Cu2P (P4/nmm)

The starting structure is a calculated one from the Alexandria database (agm002178363).

r2SCAN: meta-GGA DFT (VASP), gave the structure
PBEsol: plane-wave DFT (GPAW), relaxed for itself
PET-MAD-S 1.6: machine-learned potential, relaxed for itself

Computing times, on virtual CPUs of a shared AMD EPYC server
Method | k-points | One run
r2SCAN (VASP) | 10×10×6 | not given
r2SCAN (GPAW) | 10×10×6 | 69 s on 8 CPUs
PBEsol (GPAW) | 10×10×6 | 82 s on 2 CPUs
mBEEF (VASP) | 10×10×6 | not given
PET-MAD-S 1.6 | n/a | under 1 s on 1 CPU
One run is the wall time to compute the 6-atom cell from scratch, at fixed geometry with those k-points, plus any analysis of its bands, orbitals and charges, which differs between methods.

The formation energy's elemental references include orthorhombic P. The density of states is a broadened average over interpolated bands, and can be 20% or more from the value at the Fermi level itself.

The crystal is tetragonal (P4/nmm). Its primitive cell in POSCAR format:
Cu2P
1.0
3.6659 0 0
0 3.6659 0
0 0 5.7107
P Cu
2 4
Direct
0.5 0 0.7272
0 0.5 0.2728
0 0 0
0.5 0.5 0
0.5 0 0.3283
0 0.5 0.6717

Formation energy (eV/atom): r2SCAN gives −0.029, PBEsol gives −0.048, PET-MAD-S 1.6 gives −0.020
Volume per atom (Å³): r2SCAN gives 12.79, PBEsol gives 12.63, PET-MAD-S 1.6 gives 12.70
Bulk modulus (GPa): PBEsol gives 142, PET-MAD-S 1.6 gives 132
Density of states at E_F (states/eV per atom): r2SCAN gives 0.31, PBEsol gives 0.32
Highest phonon at Γ (cm⁻¹): PBEsol gives 373, PET-MAD-S 1.6 gives 373

It has no band gap in r2SCAN, and the states at the Fermi level are mainly Cu d and P p.

At 0 K, PBEsol finds no imaginary vibration at the zone centre.